Relaxed structures: PuCoAl

In PuCoAl, one Pu atom in 9 was replaced by Sc, Lu or W. All runs used one cell of 27 atoms, in which the atoms and the lattice relaxed.

PuCoAl (P-62m), spin-polarized, relaxed in PBEsol (doubtful):
{"group": "P-62m", "cell": {"a": 6.59, "c": 3.942}, "sites": [["Al", "3f", 0, 0.7646, 0], ["Co", "1b", 0, 0, 0.5], ["Co", "2c", "1/3", "2/3", 0], ["Pu", "3g", 0, 0.4212, 0.5]]}

PuCoAl (started in P-62m), spin-polarized, relaxed in r2SCAN (doubtful):
{"group": "P31m", "cell": {"a": 6.853, "c": 3.89}, "sites": [["Al", "3c", 0, 0.772, 0.5001], ["Co", "1a", 0, 0, 0.0001], ["Co", "2b", "1/3", "2/3", 0.4999], ["Pu", "3c", 0, 0.4289, 0.9999]]}

Sc substituting for Pu in PuCoAl (P-62m), 1 in 9, spin-polarized, relaxed in PBEsol (doubtful):
27
Lattice="-3.2446 5.7872 3.9106 -3.2446 -5.7872 3.9106 6.4806 0 3.9033" pbc="T T T"
Al 0.793 -1.334 1.891
Al 0.793 1.334 1.891
Al -1.55 0 1.981
Pu -1.342 -2.425 3.9
Co 0.04 0 3.904
Pu 2.74 0 3.877
Co 6.368 0 3.889
Pu -1.342 2.425 3.9
Co 0.014 -3.773 5.806
Co 0.014 3.773 5.806
Co -3.212 -2 5.862
Co 3.264 -1.973 5.918
Al 0.774 -1.341 5.877
Al -1.567 0 5.934
Al 0.774 1.341 5.877
Co -3.212 2 5.862
Co 3.264 1.973 5.918
Pu 1.828 -3.366 7.827
Pu -1.376 -2.465 7.813
Sc -3.827 0 7.791
Co 0.027 0 7.832
Pu -1.376 2.465 7.813
Pu 1.828 3.366 7.827
Pu 2.725 0 7.879
Al -1.606 0 9.679
Al 0.762 -1.344 9.815
Al 0.762 1.344 9.815

Lu substituting for Pu in PuCoAl (P-62m), 1 in 9, spin-polarized, relaxed in PBEsol (doubtful):
27
Lattice="-3.2637 5.7901 3.9165 -3.2637 -5.7901 3.9165 6.5217 0 3.9117" pbc="T T T"
Al 0.794 -1.339 1.911
Al 0.794 1.339 1.911
Al -1.552 0 1.986
Pu -1.342 -2.433 3.901
Co 0.038 0 3.913
Pu 2.753 0 3.904
Co 6.413 0 3.902
Pu -1.342 2.433 3.901
Co -3.234 -2.008 5.825
Co -3.234 2.008 5.825
Co 0.023 -3.771 5.866
Co 3.28 -1.957 5.925
Al 0.776 -1.343 5.892
Al -1.557 0 5.897
Al 0.776 1.343 5.892
Co 3.28 1.957 5.925
Co 0.023 3.771 5.866
Pu 1.856 -3.366 7.844
Pu -1.387 -2.464 7.829
Lu -3.818 0 7.8
Co -0.013 0 7.841
Pu -1.387 2.464 7.829
Pu 1.856 3.366 7.844
Pu 2.735 0 7.875
Al -1.597 0 9.737
Al 0.756 -1.351 9.812
Al 0.756 1.351 9.812

W substituting for Pu in PuCoAl (P-62m), 1 in 9, spin-polarized, relaxed in PBEsol (doubtful):
27
Lattice="-3.2265 5.8087 3.8506 -3.2265 -5.8087 3.8506 6.448 0 3.8462" pbc="T T T"
Al 0.721 -1.367 1.865
Al 0.721 1.367 1.865
Pu 2.744 0 3.654
Co 0.001 0 3.84
Pu -1.46 -2.326 3.911
Pu -1.46 2.326 3.911
Co -0.038 -3.893 5.436
Co -0.038 3.893 5.436
Al 0.796 -1.339 5.747
Al 4.852 0 5.733
Al 0.796 1.339 5.747
Co 3.254 -2.036 5.793
Co 3.254 2.036 5.793
Co -3.198 -1.928 6.131
Al -1.576 0 6.113
Co -3.198 1.928 6.131
Pu 1.779 -3.394 7.641
Pu 1.779 3.394 7.641
Pu -1.259 -2.56 7.681
W -3.971 0 7.716
Co 0.294 0 7.721
Pu -1.259 2.56 7.681
Pu 2.8 0 7.851
Al -1.555 0 9.337
Al 0.819 -1.366 9.696
Al 0.819 1.366 9.696
Co -0.041 0 11.518
